Relaxed structures: Y2ScInN4

In Y2ScInN4, every In atom was replaced by Al or Ga. Each began in the structure of Y2ScInN4, and the atoms and the lattice relaxed within its symmetry.

Y2ScGaN4 (R3m), held on the lattice of Y2ScInN4, relaxed in PBEsol (VASP):
{"group": "R3m", "cell": {"a": 3.352, "c": 32.232}, "sites": [["Ga", "3a", 0, 0, 0.2517], ["N", "3a", 0, 0, 0.1267], ["N", "3a", 0, 0, 0.3696], ["N", "3a", 0, 0, 0.6235], ["N", "3a", 0, 0, 0.8823], ["Sc", "3a", 0, 0, 0.9946], ["Y", "3a", 0, 0, 0.5046], ["Y", "3a", 0, 0, 0.7471]]}
